Relaxed structures: TaNbCrRu

The outermost plane of Cr on both faces of a (110) film of TaNbCrRu was replaced by Ti, V or Mn. The film has 20 atoms in its cell. They relaxed, at the in-plane lattice that an earlier step gave it.

A (110) film of TaNbCrRu, about 11 Å thick, relaxed in PBEsol:
20
Lattice="6.2249 0 0 0 4.3722 0 0 0 21.7445" pbc="T T F"
Ta 0.013 2.186 6.54
Nb 3.261 2.186 6.47
Ru 1.581 0 6.652
Cr 4.71 0 6.663
Ta 0.008 0 8.684
Nb 3.228 0 8.654
Ru 1.609 2.186 8.701
Cr 4.728 2.186 8.671
Ru 1.609 0 10.872
Cr 4.725 0 10.872
Ta 0.011 2.186 10.872
Nb 3.244 2.186 10.872
Ru 1.609 2.186 13.043
Ta 0.008 0 13.061
Nb 3.228 0 13.09
Cr 4.728 2.186 13.074
Ru 1.581 0 15.093
Cr 4.71 0 15.082
Ta 0.013 2.186 15.205
Nb 3.261 2.186 15.274

A (110) film of TaNbCrRu, about 11 Å thick, with Ti for the outermost Cr, relaxed in PBEsol:
20
Lattice="6.2249 0 0 0 4.3722 0 0 0 21.8043" pbc="T T F"
Ti 4.716 0 6.335
Ta 0.095 2.186 6.539
Nb 3.176 2.186 6.482
Ru 1.605 0 6.707
Cr 4.727 2.186 8.638
Ta 0.002 0 8.73
Nb 3.224 0 8.724
Ru 1.605 2.186 8.745
Ru 1.606 0 10.902
Cr 4.722 0 10.902
Nb 3.24 2.186 10.902
Ta 6.22 2.186 10.902
Ta 0.002 0 13.074
Nb 3.224 0 13.08
Ru 1.605 2.186 13.059
Cr 4.727 2.186 13.166
Ru 1.605 0 15.098
Ta 0.095 2.186 15.265
Nb 3.176 2.186 15.322
Ti 4.716 0 15.469

A (110) film of TaNbCrRu, about 11 Å thick, with V for the outermost Cr, spin-polarized, relaxed in PBEsol:
20
Lattice="6.2249 0 0 0 4.3722 0 0 0 21.8043" pbc="T T F"
Ta 0.052 2.186 6.545
Nb 3.224 2.186 6.477
V 4.712 0 6.559
Ru 1.592 0 6.697
Ta 0.008 0 8.723
Nb 3.221 0 8.706
Ru 1.607 2.186 8.74
Cr 4.728 2.186 8.669
Ru 1.608 0 10.902
Cr 4.723 0 10.902
Ta 0.004 2.186 10.902
Nb 3.242 2.186 10.902
Ta 0.008 0 13.081
Nb 3.221 0 13.098
Ru 1.607 2.186 13.064
Cr 4.728 2.186 13.135
Ru 1.592 0 15.107
V 4.712 0 15.245
Ta 0.052 2.186 15.259
Nb 3.224 2.186 15.327

A (110) film of TaNbCrRu, about 11 Å thick, with Mn for the outermost Cr, relaxed in PBEsol:
20
Lattice="6.2249 0 0 0 4.3722 0 0 0 21.8043" pbc="T T F"
Nb 3.278 2.186 6.506
Ta 6.221 2.186 6.571
Ru 1.581 0 6.681
Mn 4.719 0 6.739
Ta 0.006 0 8.712
Nb 3.232 0 8.683
Ru 1.609 2.186 8.722
Cr 4.726 2.186 8.696
Ru 1.604 0 10.902
Cr 4.719 0 10.902
Ta 0.005 2.186 10.902
Nb 3.24 2.186 10.902
Ta 0.006 0 13.092
Nb 3.232 0 13.122
Ru 1.609 2.186 13.082
Cr 4.726 2.186 13.108
Ru 1.581 0 15.123
Mn 4.719 0 15.065
Ta 6.221 2.186 15.233
Nb 3.278 2.186 15.298
